Crystal record: TiTaNbMo6 (P312)

TiTaNbMo6 was derived from TiTa2Mo6 (P-31m) by replacing 50% of the Ta by Nb in an ordered pattern.

The geometry is from r2SCAN (VASP, 450 eV cutoff) under symmetry constraints. Values from PBEsol (VASP) and the machine-learned potential SevenNet-0 follow a separate relaxation.

Computing times, on virtual CPUs of a shared Intel Xeon server
Method | k-points | One run
r2SCAN (VASP) | 5×5×12 | not given
r2SCAN (GPAW) | 5×5×12 | 3.2 min on 8 CPUs
PBEsol (VASP) | 5×5×12 | not given
r2SCAN+rVV10 (VASP) | 5×5×12 | not given
TM (VASP) | 5×5×12 | not given
SevenNet-0 | n/a | under 1 s on 1 CPU
One run is the wall time to compute the 9-atom cell from scratch, at fixed geometry with those k-points, plus any analysis of its bands, orbitals and charges, which differs between methods.

The density of states is a broadened average over interpolated bands, and can be 20% or more from the value at the Fermi level itself.

The crystal is trigonal (P312). Its primitive cell in POSCAR format:
TiTaNbMo6
1.0
7.7376 0 0
-3.8688 6.701 0
0 0 2.8057
Ti Mo Nb Ta
1 6 1 1
Direct
0 0 0
0.3314 0 0.3442
0.6686 0 0.6558
0 0.3314 0.3442
0 0.6686 0.6558
0.6686 0.6686 0.3442
0.3314 0.3314 0.6558
0.3333 0.6667 0
0.6667 0.3333 0

At 0 K, SevenNet-0 finds no imaginary vibration in a supercell of 36 atoms.

Property | Method and value
Formation energy (eV/atom) | r2SCAN gives −0.106, PBEsol gives −0.110, SevenNet-0 gives −0.223
Volume per atom (Å³) | r2SCAN gives 16.16, PBEsol gives 15.77, SevenNet-0 gives 16.47
Bulk modulus (GPa) | SevenNet-0 gives 227
Density of states within 0.4 eV of E_F (states/eV per atom) | r2SCAN gives 0.68, PBEsol gives 0.70

It has no band gap in r2SCAN.